Relaxed structures: AuSn2

One point defect at a time was put into AuSn2: Sn vacancy; Au vacancy; Sn interstitial. The perfect cell has 24 atoms. Its lattice was held, and the atoms relaxed.

A neutral Sn vacancy in AuSn2 (Fm-3m), 24-atom cell, relaxed in PBEsol (VASP):
{"group": "F-43m", "cell": {"a": 13.355}, "sites": [["Au", "16e", 0.1226, 0.1226, 0.6226], ["Au", "16e", 0.1263, 0.1263, 0.1263], ["Sn", "4b", 0, 0, 0.5], ["Sn", "4c", 0.25, 0.25, 0.25], ["Sn", "4d", 0.25, 0.25, 0.75], ["Sn", "24f", 0, 0, 0.2379], ["Sn", "24g", 0.0015, 0.25, 0.75]]}

A neutral Au vacancy in AuSn2 (Fm-3m), 24-atom cell, relaxed in PBEsol (VASP):
{"group": "Fm-3m", "cell": {"a": 13.355}, "sites": [["Au", "4b", 0, 0, 0.5], ["Au", "24d", 0, 0.25, 0.25], ["Sn", "32f", 0.1184, 0.1184, 0.1184], ["Sn", "32f", 0.1267, 0.1267, 0.3733]]}

A neutral Sn interstitial in AuSn2 (Fm-3m), 24-atom cell, relaxed in PBEsol (VASP):
{"group": "Fm-3m", "cell": {"a": 13.355}, "sites": [["Au", "8c", 0.25, 0.25, 0.25], ["Au", "24e", 0, 0, 0.2474], ["Sn", "4b", 0, 0, 0.5], ["Sn", "32f", 0.1238, 0.1238, 0.1238], ["Sn", "32f", 0.1301, 0.1301, 0.3699]]}
